Relaxed structures: La2NiSnO6

Hydrostatic pressure was applied to La2NiSnO6. The atoms and the lattice relaxed at each pressure.

La2NiSnO6 (P4/mmm), spin-polarized, unstable to distortion according to a learned potential, relaxed in r2SCAN (VASP):
{"group": "P4/mmm", "cell": {"a": 3.975, "c": 8.075}, "sites": [["La", "2g", 0, 0, 0.2161], ["Ni", "1c", 0.5, 0.5, 0], ["O", "2e", 0, 0.5, 0.5], ["O", "2f", 0, 0.5, 0], ["O", "2h", 0.5, 0.5, 0.2496], ["Sn", "1d", 0.5, 0.5, 0.5]]}

La2NiSnO6 (P4/mmm), at 1.5 GPa, spin-polarized, relaxed in r2SCAN (VASP):
{"group": "P4/mmm", "cell": {"a": 3.965, "c": 8.049}, "sites": [["La", "2g", 0, 0, 0.2163], ["Ni", "1c", 0.5, 0.5, 0], ["O", "2e", 0, 0.5, 0.5], ["O", "2f", 0, 0.5, 0], ["O", "2h", 0.5, 0.5, 0.2494], ["Sn", "1d", 0.5, 0.5, 0.5]]}

La2NiSnO6 (P4/mmm), at 1.5 GPa, spin-polarized, relaxed in PBEsol (VASP) (doubtful):
{"group": "P4/mmm", "cell": {"a": 3.933, "c": 7.973}, "sites": [["La", "2g", 0, 0, 0.2154], ["Ni", "1c", 0.5, 0.5, 0], ["O", "2e", 0, 0.5, 0.5], ["O", "2f", 0, 0.5, 0], ["O", "2h", 0.5, 0.5, 0.2452], ["Sn", "1d", 0.5, 0.5, 0.5]]}

La2NiSnO6 (P4/mmm), at 3 GPa, spin-polarized, relaxed in r2SCAN (VASP):
{"group": "P4/mmm", "cell": {"a": 3.955, "c": 8.024}, "sites": [["La", "2g", 0, 0, 0.2165], ["Ni", "1c", 0.5, 0.5, 0], ["O", "2e", 0, 0.5, 0.5], ["O", "2f", 0, 0.5, 0], ["O", "2h", 0.5, 0.5, 0.2492], ["Sn", "1d", 0.5, 0.5, 0.5]]}

La2NiSnO6 (P4/mmm), at 3 GPa, spin-polarized, relaxed in PBEsol (VASP) (doubtful):
{"group": "P4/mmm", "cell": {"a": 3.924, "c": 7.945}, "sites": [["La", "2g", 0, 0, 0.2156], ["Ni", "1c", 0.5, 0.5, 0], ["O", "2e", 0, 0.5, 0.5], ["O", "2f", 0, 0.5, 0], ["O", "2h", 0.5, 0.5, 0.245], ["Sn", "1d", 0.5, 0.5, 0.5]]}

La2NiSnO6 (P4/mmm), at 4.5 GPa, spin-polarized, relaxed in r2SCAN (VASP):
{"group": "P4/mmm", "cell": {"a": 3.946, "c": 8.0}, "sites": [["La", "2g", 0, 0, 0.2167], ["Ni", "1c", 0.5, 0.5, 0], ["O", "2e", 0, 0.5, 0.5], ["O", "2f", 0, 0.5, 0], ["O", "2h", 0.5, 0.5, 0.2491], ["Sn", "1d", 0.5, 0.5, 0.5]]}

La2NiSnO6 (P4/mmm), at 4.5 GPa, spin-polarized, relaxed in PBEsol (VASP) (doubtful):
{"group": "P4/mmm", "cell": {"a": 3.915, "c": 7.918}, "sites": [["La", "2g", 0, 0, 0.2159], ["Ni", "1c", 0.5, 0.5, 0], ["O", "2e", 0, 0.5, 0.5], ["O", "2f", 0, 0.5, 0], ["O", "2h", 0.5, 0.5, 0.2449], ["Sn", "1d", 0.5, 0.5, 0.5]]}

La2NiSnO6 (P4/mmm), at 6 GPa, spin-polarized, relaxed in r2SCAN (VASP):
{"group": "P4/mmm", "cell": {"a": 3.937, "c": 7.976}, "sites": [["La", "2g", 0, 0, 0.217], ["Ni", "1c", 0.5, 0.5, 0], ["O", "2e", 0, 0.5, 0.5], ["O", "2f", 0, 0.5, 0], ["O", "2h", 0.5, 0.5, 0.2489], ["Sn", "1d", 0.5, 0.5, 0.5]]}
